Monoclinic Ni3GeSi2 from first principles

The starting structure is that of NiSi (Pmmn), with 1/3 of the Si replaced by Ge in one ordered arrangement.

Method
The geometry is from PBEsol (VASP, 500 eV cutoff) under symmetry constraints. Values from the machine-learned potential PET-OMat-S follow a separate relaxation.

Computing times, on virtual CPUs of a shared server
Method | k-points | One run
PBEsol (VASP) | 5×10×4 | 3.7 min on 2 CPUs
PET-OMat-S | n/a | under 1 s on 1 CPU
One run is the wall time to compute the 12-atom cell from scratch, at fixed geometry with those k-points, plus any analysis of its bands, orbitals and charges, which differs between methods.

The density of states is a broadened average over interpolated bands, and can be 20% or more from the value at the Fermi level itself. The properties listed below are for a state with no moment on Ni. The k-mesh alone can make changes of about 3% in the density of states, so its trend here is hardly resolved.

Properties
Method | Formation energy (eV/atom) | Volume per atom (Å³) | Bulk modulus (GPa) | Density of states within 0.4 eV of E_F (states/eV per atom)
PBEsol | −0.444 | 11.84 | n/a | 0.31
PET-OMat-S | −0.359 | 12.15 | 157 | n/a

It has no band gap in PBEsol, and the states at the Fermi level are mainly Ni d.

Stability
At 0 K, PET-OMat-S finds no imaginary vibration in a supercell of 24 atoms.

Structure
data_Ni3GeSi2
_symmetry_space_group_name_H-M 'P21/m'
_symmetry_Int_Tables_number 11
_cell_length_a 5.705
_cell_length_b 3.147
_cell_length_c 7.921
_cell_angle_alpha 90
_cell_angle_beta 92.32
_cell_angle_gamma 90
loop_
_atom_site_label
_atom_site_fract_x
_atom_site_fract_y
_atom_site_fract_z
Si1 0.5222 0.25 0.3627
Si2 0.1884 0.25 0.0295
Ni1 0.8422 0.25 0.1885
Ni2 0.4766 0.75 0.133
Ni3 0.2001 0.25 0.5392
Ge1 0.1399 0.75 0.3041